Relaxed structures: TiAgAl2

In TiAgAl2, every Al atom was replaced by Ga or In. Each began in the structure of TiAgAl2, and the atoms and the lattice relaxed within its symmetry.

TiAgAl2 (P3m1), relaxed in r2SCAN (our DFT code):
{"group": "P3m1", "cell": {"a": 2.872, "c": 9.196}, "sites": [["Ag", "1c", "2/3", "1/3", 0.631], ["Al", "1a", 0, 0, 0.8788], ["Al", "1c", "2/3", "1/3", 0.1232], ["Ti", "1a", 0, 0, 0.367]]}

TiAgAl2 (P3m1), relaxed in optB88-vdW (VASP):
{"group": "P3m1", "cell": {"a": 2.894, "c": 9.244}, "sites": [["Ag", "1c", "2/3", "1/3", 0.6287], ["Al", "1a", 0, 0, 0.8787], ["Al", "1c", "2/3", "1/3", 0.1248], ["Ti", "1a", 0, 0, 0.3678]]}

TiAgGa2 (P3m1), relaxed in PBEsol (our DFT code):
{"group": "P3m1", "cell": {"a": 2.899, "c": 9.096}, "sites": [["Ag", "1c", "2/3", "1/3", 0.6245], ["Ga", "1a", 0, 0, 0.8791], ["Ga", "1c", "2/3", "1/3", 0.1283], ["Ti", "1a", 0, 0, 0.3682]]}

TiAgGa2 (P3m1), relaxed in optB88-vdW (VASP):
{"group": "P3m1", "cell": {"a": 2.946, "c": 9.293}, "sites": [["Ag", "1c", "2/3", "1/3", 0.6195], ["Ga", "1a", 0, 0, 0.8804], ["Ga", "1c", "2/3", "1/3", 0.1319], ["Ti", "1a", 0, 0, 0.3682]]}

TiAgIn2 (P3m1), relaxed in PBEsol (our DFT code):
{"group": "P3m1", "cell": {"a": 3.094, "c": 9.739}, "sites": [["Ag", "1c", "2/3", "1/3", 0.6098], ["In", "1a", 0, 0, 0.8615], ["In", "1c", "2/3", "1/3", 0.1438], ["Ti", "1a", 0, 0, 0.3848]]}

TiAgIn2 (P3m1), relaxed in optB88-vdW (VASP):
{"group": "P3m1", "cell": {"a": 3.148, "c": 9.942}, "sites": [["Ag", "1c", "2/3", "1/3", 0.6055], ["In", "1a", 0, 0, 0.8628], ["In", "1c", "2/3", "1/3", 0.1468], ["Ti", "1a", 0, 0, 0.3849]]}

TiAgGa2 (P3m1), held on the lattice of TiAgAl2, relaxed in r2SCAN (our DFT code):
{"group": "P3m1", "cell": {"a": 2.872, "c": 9.198}, "sites": [["Ag", "1c", "2/3", "1/3", 0.6242], ["Ga", "1a", 0, 0, 0.8817], ["Ga", "1c", "2/3", "1/3", 0.1276], ["Ti", "1a", 0, 0, 0.3665]]}

TiAgGa2 (P3m1), held on the lattice of TiAgAl2, relaxed in PBEsol (our DFT code):
{"group": "P3m1", "cell": {"a": 2.861, "c": 9.142}, "sites": [["Ag", "1c", "2/3", "1/3", 0.6245], ["Ga", "1a", 0, 0, 0.8792], ["Ga", "1c", "2/3", "1/3", 0.1281], ["Ti", "1a", 0, 0, 0.3682]]}

TiAgGa2 (P3m1), held on the lattice of TiAgAl2, relaxed in optB88-vdW (VASP):
{"group": "P3m1", "cell": {"a": 2.894, "c": 9.245}, "sites": [["Ag", "1c", "2/3", "1/3", 0.6213], ["Ga", "1a", 0, 0, 0.8804], ["Ga", "1c", "2/3", "1/3", 0.1302], ["Ti", "1a", 0, 0, 0.3681]]}
